Hf2Zr4FeSn2 (Amm2)

Hf2Zr4FeSn2 was derived from Zr6FeSn2 (P-62m) by replacing 33.3% of the Zr by Hf in an ordered pattern.

How was it computed?
r2SCAN: meta-GGA DFT, gave the structure
HSE06: hybrid DFT, relaxed for itself
PBEsol: plane-wave DFT, relaxed for itself

Computing times, on virtual CPUs of a shared AMD EPYC server
Method | k-points | One run
r2SCAN | 5×5×10 | 3.2 min on 1 CPU
PBEsol | 5×5×10 | 1.8 min on 1 CPU
r2SCAN+rVV10 | 5×5×10 | 2.5 min on 1 CPU
HSE06 | 5×5×10 | 1.8 min on 12 CPUs
One run is the wall time to compute the 9-atom cell from scratch, at fixed geometry with those k-points, plus any analysis of its bands, orbitals and charges, which differs between methods.

The properties listed below are for a state with no moment on Fe. HSE06 tends to make a metal's bands too wide and its moments too large, so a GGA is often nearer to measurement. The density of states is a broadened average over interpolated bands, and can be 20% or more from the value at the Fermi level itself.

Where are the atoms?
data_Hf2Zr4FeSn2
_symmetry_space_group_name_H-M 'Amm2'
_symmetry_Int_Tables_number 38
_cell_length_a 3.416
_cell_length_b 13.865
_cell_length_c 8.028
_cell_angle_alpha 90
_cell_angle_beta 90
_cell_angle_gamma 90
loop_
_atom_site_label
_atom_site_fract_x
_atom_site_fract_y
_atom_site_fract_z
Fe1 0 0 0.9958
Hf1 0 0.3061 0.3057
Zr1 0 0 0.3931
Zr2 0.5 0.1204 0.1207
Zr3 0.5 0 0.7579
Sn1 0.5 0.3323 0.0003

What does the calculation predict?
Formation energy (eV/atom): r2SCAN gives −0.333, HSE06 gives −0.259, PBEsol gives −0.412
Volume per atom (Å³): r2SCAN gives 21.12, HSE06 gives 21.07, PBEsol gives 20.51
Density of states within 0.4 eV of E_F (states/eV per atom): r2SCAN gives 0.89, HSE06 gives 0.66, PBEsol gives 0.97

It has no band gap in r2SCAN, and the states at the Fermi level are mainly Zr d and Hf d. It has none in HSE06 either.

What is known of its stability?
At 0 K, the machine-learned potential PET-OMat-S finds no imaginary vibration in a supercell of 36 atoms. Its r2SCAN energy of mixing from Zr6FeSn2 and Hf6FeSn2 in the P-62m structure is +24 meV/atom.